Relaxed structures: NiSi2P3

In NiSi2P3, every Ni atom was replaced by Pd or Au. Each began in the structure of NiSi2P3, and the atoms and the lattice relaxed within its symmetry.

NiSi2P3 (Imm2), relaxed in r2SCAN:
{"group": "Imm2", "cell": {"a": 3.517, "b": 11.076, "c": 5.281}, "sites": [["Ni", "2a", 0, 0, 0.9993], ["P", "2b", 0, 0.5, 0.2588], ["P", "4d", 0, 0.1618, 0.2403], ["Si", "4d", 0, 0.3352, 0.0092]]}

NiSi2P3 (Imm2), relaxed in PBEsol:
{"group": "Imm2", "cell": {"a": 3.5, "b": 11.057, "c": 5.27}, "sites": [["Ni", "2a", 0, 0, 0], ["P", "2b", 0, 0.5, 0.7396], ["P", "4d", 0, 0.1608, 0.7614], ["Si", "4d", 0, 0.3351, 0.9903]]}

PdSi2P3 (Imm2), held on the lattice of NiSi2P3, relaxed in r2SCAN:
{"group": "Imm2", "cell": {"a": 3.517, "b": 11.076, "c": 5.281}, "sites": [["P", "2b", 0, 0.5, 0.2316], ["P", "4d", 0, 0.1708, 0.2545], ["Pd", "2a", 0, 0, 0.9986], ["Si", "4d", 0, 0.3327, 0.009]]}

PdSi2P3 (Imm2), held on the lattice of NiSi2P3, relaxed in PBEsol:
{"group": "Imm2", "cell": {"a": 3.5, "b": 11.057, "c": 5.27}, "sites": [["P", "2b", 0, 0.5, 0.2329], ["P", "4d", 0, 0.1696, 0.2525], ["Pd", "2a", 0, 0, 0.0003], ["Si", "4d", 0, 0.3326, 0.0095]]}
